Relaxed structures: InAl2PAs2

In InAl2PAs2, every P atom was replaced by N or Sb. Each began in the structure of InAl2PAs2, and the atoms and the lattice relaxed within its symmetry.

InAl2PAs2 (Imm2), relaxed in r2SCAN (VASP):
{"group": "Imm2", "cell": {"a": 4.051, "b": 4.068, "c": 17.273}, "sites": [["Al", "2b", 0, 0.5, 0.3337], ["Al", "2b", 0, 0.5, 0.9961], ["As", "2a", 0, 0, 0.0757], ["As", "2a", 0, 0, 0.4146], ["In", "2b", 0, 0.5, 0.6706], ["P", "2a", 0, 0, 0.7594]]}

InAl2PAs2 (Imm2), relaxed in PBEsol (VASP):
{"group": "Imm2", "cell": {"a": 4.05, "b": 4.067, "c": 17.238}, "sites": [["Al", "2a", 0, 0, 0.3333], ["Al", "2a", 0, 0, 0.9962], ["As", "2b", 0, 0.5, 0.0763], ["As", "2b", 0, 0.5, 0.4145], ["In", "2a", 0, 0, 0.6708], ["P", "2b", 0, 0.5, 0.759]]}

InAl2NAs2 (Imm2), relaxed in r2SCAN (VASP):
{"group": "Imm2", "cell": {"a": 3.747, "b": 3.926, "c": 16.021}, "sites": [["Al", "2b", 0, 0.5, 0.3131], ["Al", "2b", 0, 0.5, 0.9952], ["As", "2a", 0, 0, 0.0832], ["As", "2a", 0, 0, 0.4016], ["In", "2b", 0, 0.5, 0.6929], ["N", "2a", 0, 0, 0.7641]]}

InAl2NAs2 (Imm2), relaxed in PBEsol (VASP):
{"group": "Imm2", "cell": {"a": 3.744, "b": 3.93, "c": 15.979}, "sites": [["Al", "2a", 0, 0, 0.3118], ["Al", "2a", 0, 0, 0.9953], ["As", "2b", 0, 0.5, 0.0838], ["As", "2b", 0, 0.5, 0.4009], ["In", "2a", 0, 0, 0.6939], ["N", "2b", 0, 0.5, 0.7642]]}

InAl2SbAs2 (Imm2), relaxed in r2SCAN (VASP):
{"group": "Imm2", "cell": {"a": 4.212, "b": 4.24, "c": 17.917}, "sites": [["Al", "2a", 0, 0, 0.0036], ["Al", "2a", 0, 0, 0.6545], ["As", "2b", 0, 0.5, 0.0784], ["As", "2b", 0, 0.5, 0.4297], ["In", "2a", 0, 0, 0.3421], ["Sb", "2b", 0, 0.5, 0.7418]]}
